Relaxed structures: HfO2

In HfO2, every Hf atom was replaced by Si, Ge or Sn. Each began in the structure of HfO2, and the atoms and the lattice relaxed within its symmetry.

HfO2 (P42/mnm), relaxed in LDA (VASP):
{"group": "P4_2/mnm", "cell": {"a": 4.777, "c": 3.18}, "sites": [["Hf", "2b", 0, 0, 0.5], ["O", "4g", 0.195, 0.805, 0]]}

HfO2 (P42/mnm), relaxed in PBE (CP2K):
{"group": "P4_2/mnm", "cell": {"a": 4.837, "c": 3.211}, "sites": [["Hf", "2b", 0, 0, 0.5], ["O", "4g", 0.1947, 0.8053, 0]]}

SiO2 (P42/mnm), relaxed in LDA (VASP):
{"group": "P4_2/mnm", "cell": {"a": 4.163, "c": 2.673}, "sites": [["O", "4g", 0.1946, 0.8054, 0], ["Si", "2b", 0, 0, 0.5]]}

GeO2 (P42/mnm), relaxed in LDA (VASP):
{"group": "P4_2/mnm", "cell": {"a": 4.384, "c": 2.872}, "sites": [["Ge", "2b", 0, 0, 0.5], ["O", "4g", 0.1943, 0.8057, 0]]}

GeO2 (P42/mnm), relaxed in PBE (CP2K):
{"group": "P4_2/mnm", "cell": {"a": 4.5, "c": 2.91}, "sites": [["Ge", "2b", 0, 0, 0.5], ["O", "4g", 0.1927, 0.8073, 0]]}

SnO2 (P42/mnm), relaxed in LDA (VASP):
{"group": "P4_2/mnm", "cell": {"a": 4.73, "c": 3.199}, "sites": [["O", "4g", 0.1939, 0.8061, 0], ["Sn", "2b", 0, 0, 0.5]]}

SnO2 (P42/mnm), relaxed in PBE (CP2K):
{"group": "P4_2/mnm", "cell": {"a": 4.851, "c": 3.262}, "sites": [["O", "4g", 0.1931, 0.8069, 0], ["Sn", "2b", 0, 0, 0.5]]}
